Relaxed structures: Cu2AsCl

In Cu2AsCl, every Cu atom was replaced by Mn or Ni. Each began in the structure of Cu2AsCl, and the atoms and the lattice relaxed within its symmetry.

Cu2AsCl (P4mm), unstable to distortion according to a learned potential, relaxed in rev-vdW-DF2 (VASP):
{"group": "P4mm", "cell": {"a": 3.551, "c": 5.97}, "sites": [["As", "1b", 0.5, 0.5, 0.2844], ["Cl", "1a", 0, 0, 0.7092], ["Cu", "2c", 0, 0.5, 0.0032]]}

Cu2AsCl (P4mm), unstable to distortion according to a learned potential, relaxed in LDA (CP2K):
{"group": "P4mm", "cell": {"a": 3.475, "c": 5.83}, "sites": [["As", "1b", 0.5, 0.5, 0.289], ["Cl", "1a", 0, 0, 0.7087], ["Cu", "2c", 0, 0.5, 0.0012]]}

Mn2AsCl (P4mm), spin-polarized, not the ground state, relaxed in rev-vdW-DF2 (VASP):
{"group": "P4mm", "cell": {"a": 3.497, "c": 5.741}, "sites": [["As", "1b", 0.5, 0.5, 0.2792], ["Cl", "1a", 0, 0, 0.7341], ["Mn", "2c", 0, 0.5, 0.9933]]}

Mn2AsCl (P4mm), spin-polarized, not the ground state, relaxed in LDA (CP2K):
{"group": "P4mm", "cell": {"a": 3.427, "c": 5.572}, "sites": [["As", "1b", 0.5, 0.5, 0.2845], ["Cl", "1a", 0, 0, 0.7322], ["Mn", "2c", 0, 0.5, 0.9917]]}

Ni2AsCl (P4mm), unstable to distortion according to a learned potential, relaxed in LDA (CP2K):
{"group": "P4mm", "cell": {"a": 3.412, "c": 5.348}, "sites": [["As", "1b", 0.5, 0.5, 0.2924], ["Cl", "1a", 0, 0, 0.7025], ["Ni", "2c", 0, 0.5, 0.0026]]}

Ni2AsCl (P4mm), held on the lattice of Cu2AsCl, relaxed in rev-vdW-DF2 (VASP):
{"group": "P4mm", "cell": {"a": 3.551, "c": 5.969}, "sites": [["As", "1b", 0.5, 0.5, 0.2622], ["Cl", "1a", 0, 0, 0.726], ["Ni", "2c", 0, 0.5, 0.0059]]}

Ni2AsCl (P4mm), held on the lattice of Cu2AsCl, relaxed in LDA (CP2K):
{"group": "P4mm", "cell": {"a": 3.475, "c": 5.83}, "sites": [["As", "1b", 0.5, 0.5, 0.2655], ["Cl", "1a", 0, 0, 0.7285], ["Ni", "2c", 0, 0.5, 0.003]]}
